Relaxed structures: AuSn8Sb

In AuSn8Sb, every Sn atom was replaced by Ga or In. Each began in the structure of AuSn8Sb, and the atoms and the lattice relaxed within its symmetry.

AuGa8Sb (C222), relaxed in PBE:
{"group": "C222", "cell": {"a": 6.266, "b": 11.103, "c": 5.923}, "sites": [["Au", "2a", 0, 0, 0], ["Ga", "8l", 0.1251, 0.1545, 0.6805], ["Ga", "8l", 0.1708, 0.361, 0.1392], ["Sb", "2c", 0, 0.5, 0.5]]}

AuIn8Sb (C222), relaxed in r2SCAN:
{"group": "C222", "cell": {"a": 6.761, "b": 11.883, "c": 6.564}, "sites": [["Au", "2a", 0, 0, 0], ["In", "8l", 0.1323, 0.1438, 0.6819], ["In", "8l", 0.1745, 0.3688, 0.1431], ["Sb", "2c", 0, 0.5, 0.5]]}

AuIn8Sb (C222), held on the lattice of AuSn8Sb, relaxed in r2SCAN:
{"group": "C222", "cell": {"a": 6.511, "b": 12.585, "c": 6.732}, "sites": [["Au", "2a", 0, 0, 0], ["In", "8l", 0.1441, 0.1414, 0.6836], ["In", "8l", 0.1786, 0.3659, 0.1497], ["Sb", "2c", 0, 0.5, 0.5]]}

AuIn8Sb (C222), held on the lattice of AuSn8Sb, relaxed in PBE:
{"group": "C222", "cell": {"a": 6.669, "b": 12.506, "c": 6.794}, "sites": [["Au", "2a", 0, 0, 0], ["In", "8l", 0.1437, 0.1396, 0.6824], ["In", "8l", 0.1742, 0.3667, 0.1513], ["Sb", "2c", 0, 0.5, 0.5]]}
